Relaxed structures: Sn4SbP2

Films of Sn4SbP2 were cut with (11-20) or (10-11) faces. Each has the bulk's composition, and bare surfaces. Indices refer to the conventional cell of the ordered crystal (R-3m). The in-plane lattice was held at the bulk's, and all atoms relaxed.

The (11-20) surface of Sn4SbP2 (R-3m), 10.2 Å film, relaxed in r2SCAN:
35
Lattice="12.361 0.008 0 -1.3685 6.979 0 0 0 21.1369" pbc="T T F"
Sb -0.684 3.489 5.897
Sn 1.69 1.637 6.531
Sn 9.303 5.35 6.531
P 8.732 0.568 6.697
Sn 6.761 2.293 6.721
Sn 4.232 4.694 6.721
P 2.26 6.419 6.697
Sn 10.315 2.152 8.071
Sn 0.677 4.835 8.071
Sb 0 0 8.382
Sn 4.719 0.894 8.518
P 3.044 3.042 8.468
P 7.949 3.945 8.468
Sn 6.274 6.093 8.518
P 8.599 0.393 10.568
Sn 1.51 1.425 10.568
Sn 6.954 2.531 10.568
Sb -0.684 3.489 10.568
Sn 4.039 4.456 10.568
Sn 9.482 5.562 10.568
P 2.393 6.594 10.568
Sn 4.719 0.894 12.619
Sn 6.274 6.093 12.619
P 3.044 3.042 12.669
P 7.949 3.945 12.669
Sb 0 0 12.755
Sn 10.315 2.152 13.065
Sn 0.677 4.835 13.065
P 8.732 0.568 14.439
Sn 6.761 2.293 14.416
Sn 4.232 4.694 14.416
P 2.26 6.419 14.439
Sn 1.69 1.637 14.606
Sn 9.303 5.35 14.606
Sb -0.684 3.489 15.24

The (11-20) surface of Sn4SbP2 (R-3m), 10.2 Å film, relaxed in PBEsol:
35
Lattice="12.2151 0.0024 0 -1.3554 6.9125 0 0 0 21.1369" pbc="T T F"
Sb -0.678 3.456 6.015
Sn 1.716 1.616 6.572
Sn 9.143 5.299 6.572
P 8.62 0.558 6.658
P 2.239 6.357 6.658
Sn 6.657 2.308 6.804
Sn 4.203 4.607 6.804
Sn 10.121 2.122 8.168
Sn 0.739 4.793 8.168
Sb 0 0 8.388
Sn 4.659 0.81 8.565
P 2.993 2.987 8.56
P 7.867 3.928 8.56
Sn 6.2 6.105 8.565
P 8.619 0.522 10.568
Sn 1.519 1.436 10.568
Sn 6.786 2.489 10.568
Sb -0.678 3.456 10.568
Sn 4.074 4.426 10.568
Sn 9.341 5.478 10.568
P 2.241 6.393 10.568
Sn 4.659 0.81 12.572
P 2.993 2.987 12.577
P 7.867 3.928 12.577
Sn 6.2 6.105 12.572
Sb 0 0 12.749
Sn 10.121 2.122 12.969
Sn 0.739 4.793 12.969
Sn 6.657 2.308 14.333
Sn 4.203 4.607 14.333
P 8.62 0.558 14.478
P 2.239 6.357 14.478
Sn 1.716 1.616 14.565
Sn 9.143 5.299 14.565
Sb -0.678 3.456 15.122

The (10-11) surface of Sn4SbP2 (R-3m), 10.5 Å film, relaxed in r2SCAN:
21
Lattice="4.106 0 0 -2.053 12.1893 0 0 0 23.0425" pbc="T T F"
P 2.053 8.574 6.737
Sn 0 1.922 7.234
Sn 0 7.149 7.55
Sb 0 12.122 7.801
Sn 2.053 4.623 8.551
Sn 2.053 9.985 8.871
P 0 3.205 9.674
P 0 8.142 10.017
Sn 2.053 1.231 10.459
Sn 2.053 6.677 10.858
Sb 2.053 11.493 11.521
Sn 0 4.12 12.185
Sn 0 9.566 12.583
P 2.053 2.654 13.026
P 2.053 7.592 13.369
Sn 0 0.812 14.172
Sn 0 6.174 14.492
Sb 0 10.864 15.242
Sn 2.053 3.647 15.493
Sn 2.053 8.875 15.809
P 0 2.222 16.306
